Relaxed structures: In2PSb

In In2PSb, one P atom in 9 was replaced by Se, Sn or Te. All runs used one cell of 36 atoms, in which the atoms and the lattice relaxed.

Se substituting for P in In2PSb (P3m1), 1 in 9, relaxed in r2SCAN:
{"group": "R3m", "cell": {"a": 13.308, "c": 21.688}, "sites": [["In", "3a", 0, 0, 0.0592], ["In", "3a", 0, 0, 0.3848], ["In", "3a", 0, 0, 0.7194], ["In", "9b", 0.2148, 0.4296, 0.566], ["In", "9b", 0.2213, 0.1106, 0.233], ["In", "9b", 0.2216, 0.1108, 0.5675], ["In", "18c", 0.0001, 0.3316, 0.3856], ["P", "3a", 0, 0, 0.2662], ["P", "3a", 0, 0, 0.601], ["P", "18c", 0.0013, 0.3362, 0.9339], ["Sb", "9b", 0.2204, 0.4409, 0.7682], ["Sb", "9b", 0.221, 0.1105, 0.436], ["Sb", "9b", 0.2222, 0.4444, 0.4354], ["Se", "3a", 0, 0, 0.9337]]}

Se substituting for P in In2PSb (P3m1), 1 in 9, relaxed in PBEsol:
{"group": "R3m", "cell": {"a": 13.232, "c": 21.556}, "sites": [["In", "3a", 0, 0, 0.0513], ["In", "3a", 0, 0, 0.386], ["In", "3a", 0, 0, 0.7257], ["In", "9b", 0.2149, 0.4299, 0.233], ["In", "9b", 0.2212, 0.1106, 0.8997], ["In", "9b", 0.2216, 0.1108, 0.2344], ["In", "18c", 0.0002, 0.3315, 0.0522], ["P", "3a", 0, 0, 0.2674], ["P", "3a", 0, 0, 0.9326], ["P", "18c", 0.0015, 0.3364, 0.6004], ["Sb", "9b", 0.2203, 0.4406, 0.4349], ["Sb", "9b", 0.2208, 0.1104, 0.1029], ["Sb", "9b", 0.2222, 0.1111, 0.4356], ["Se", "3a", 0, 0, 0.6001]]}

Se substituting for P in In2PSb (P3m1), 1 in 9, relaxed in HSE06:
{"group": "R3m", "cell": {"a": 13.298, "c": 21.646}, "sites": [["In", "3a", 0, 0, 0.0591], ["In", "3a", 0, 0, 0.3849], ["In", "3a", 0, 0, 0.7195], ["In", "9b", 0.2148, 0.4295, 0.566], ["In", "9b", 0.2213, 0.1107, 0.233], ["In", "9b", 0.2216, 0.1108, 0.5676], ["In", "18c", 0.0001, 0.3316, 0.3857], ["P", "3a", 0, 0, 0.2662], ["P", "3a", 0, 0, 0.601], ["P", "18c", 0.0013, 0.3362, 0.9339], ["Sb", "9b", 0.2205, 0.441, 0.7682], ["Sb", "9b", 0.221, 0.1105, 0.4359], ["Sb", "9b", 0.2222, 0.4443, 0.4353], ["Se", "3a", 0, 0, 0.9337]]}

Sn substituting for P in In2PSb (P3m1), 1 in 9, relaxed in r2SCAN:
{"group": "R3m", "cell": {"a": 13.198, "c": 22.017}, "sites": [["In", "3a", 0, 0, 0.0509], ["In", "3a", 0, 0, 0.3858], ["In", "3a", 0, 0, 0.7264], ["In", "9b", 0.2175, 0.435, 0.2312], ["In", "9b", 0.2212, 0.4423, 0.5676], ["In", "9b", 0.2221, 0.4442, 0.9001], ["In", "18c", 0.0011, 0.3342, 0.3836], ["P", "3a", 0, 0, 0.2681], ["P", "3a", 0, 0, 0.934], ["P", "18c", 0.0032, 0.3347, 0.934], ["Sb", "9b", 0.2205, 0.441, 0.4391], ["Sb", "9b", 0.2205, 0.441, 0.1016], ["Sb", "9b", 0.2221, 0.4442, 0.7695], ["Sn", "3a", 0, 0, 0.6023]]}

Sn substituting for P in In2PSb (P3m1), 1 in 9, relaxed in PBEsol:
{"group": "R3m", "cell": {"a": 13.119, "c": 21.902}, "sites": [["In", "3a", 0, 0, 0.0506], ["In", "3a", 0, 0, 0.3858], ["In", "3a", 0, 0, 0.7267], ["In", "9b", 0.2173, 0.4347, 0.2313], ["In", "9b", 0.2211, 0.4423, 0.5678], ["In", "9b", 0.2221, 0.4443, 0.9003], ["In", "18c", 0.0011, 0.3343, 0.3833], ["P", "3a", 0, 0, 0.268], ["P", "3a", 0, 0, 0.9337], ["P", "18c", 0.003, 0.3347, 0.9337], ["Sb", "9b", 0.2204, 0.4407, 0.4392], ["Sb", "9b", 0.2204, 0.4409, 0.1019], ["Sb", "9b", 0.2221, 0.4443, 0.7697], ["Sn", "3a", 0, 0, 0.6023]]}

Sn substituting for P in In2PSb (P3m1), 1 in 9, relaxed in HSE06:
{"group": "R3m", "cell": {"a": 13.184, "c": 21.979}, "sites": [["In", "3a", 0, 0, 0.051], ["In", "3a", 0, 0, 0.3859], ["In", "3a", 0, 0, 0.7265], ["In", "9b", 0.2175, 0.4349, 0.2313], ["In", "9b", 0.2212, 0.4424, 0.5675], ["In", "9b", 0.2221, 0.4442, 0.9002], ["In", "18c", 0.0011, 0.3342, 0.3836], ["P", "3a", 0, 0, 0.2681], ["P", "3a", 0, 0, 0.934], ["P", "18c", 0.0031, 0.3346, 0.9339], ["Sb", "9b", 0.2204, 0.4409, 0.439], ["Sb", "9b", 0.2205, 0.4409, 0.1016], ["Sb", "9b", 0.2221, 0.4442, 0.7695], ["Sn", "3a", 0, 0, 0.6022]]}

Te substituting for P in In2PSb (P3m1), 1 in 9, relaxed in r2SCAN:
{"group": "R3m", "cell": {"a": 13.358, "c": 21.753}, "sites": [["In", "3a", 0, 0, 0.0665], ["In", "3a", 0, 0, 0.3844], ["In", "3a", 0, 0, 0.72], ["In", "9b", 0.2095, 0.419, 0.5636], ["In", "9b", 0.221, 0.1105, 0.5674], ["In", "9b", 0.2219, 0.1109, 0.2341], ["In", "18c", 0.0018, 0.3344, 0.052], ["P", "3a", 0, 0, 0.266], ["P", "3a", 0, 0, 0.6013], ["P", "18c", 0.0005, 0.3373, 0.9338], ["Sb", "9b", 0.2193, 0.4385, 0.7698], ["Sb", "9b", 0.221, 0.1105, 0.4355], ["Sb", "9b", 0.2215, 0.443, 0.4341], ["Te", "3a", 0, 0, 0.9336]]}

Te substituting for P in In2PSb (P3m1), 1 in 9, relaxed in PBEsol:
{"group": "R3m", "cell": {"a": 13.279, "c": 21.618}, "sites": [["In", "3a", 0, 0, 0.0508], ["In", "3a", 0, 0, 0.3866], ["In", "3a", 0, 0, 0.7331], ["In", "9b", 0.2097, 0.4194, 0.2305], ["In", "9b", 0.221, 0.1105, 0.2344], ["In", "9b", 0.2218, 0.1109, 0.9008], ["In", "18c", 0.0021, 0.3346, 0.7185], ["P", "3a", 0, 0, 0.2678], ["P", "3a", 0, 0, 0.9324], ["P", "18c", 0.0008, 0.3375, 0.6003], ["Sb", "9b", 0.2191, 0.4382, 0.4365], ["Sb", "9b", 0.2207, 0.1104, 0.1025], ["Sb", "9b", 0.2215, 0.443, 0.1008], ["Te", "3a", 0, 0, 0.6002]]}

Te substituting for P in In2PSb (P3m1), 1 in 9, relaxed in HSE06:
{"group": "R3m", "cell": {"a": 13.348, "c": 21.706}, "sites": [["In", "3a", 0, 0, 0.0511], ["In", "3a", 0, 0, 0.3868], ["In", "3a", 0, 0, 0.733], ["In", "9b", 0.2096, 0.4193, 0.2303], ["In", "9b", 0.221, 0.1105, 0.2342], ["In", "9b", 0.2219, 0.111, 0.9008], ["In", "18c", 0.0018, 0.3344, 0.7187], ["P", "3a", 0, 0, 0.2679], ["P", "3a", 0, 0, 0.9326], ["P", "18c", 0.0004, 0.3372, 0.6005], ["Sb", "9b", 0.2193, 0.4387, 0.4363], ["Sb", "9b", 0.221, 0.1105, 0.1021], ["Sb", "9b", 0.2215, 0.443, 0.1007], ["Te", "3a", 0, 0, 0.6002]]}
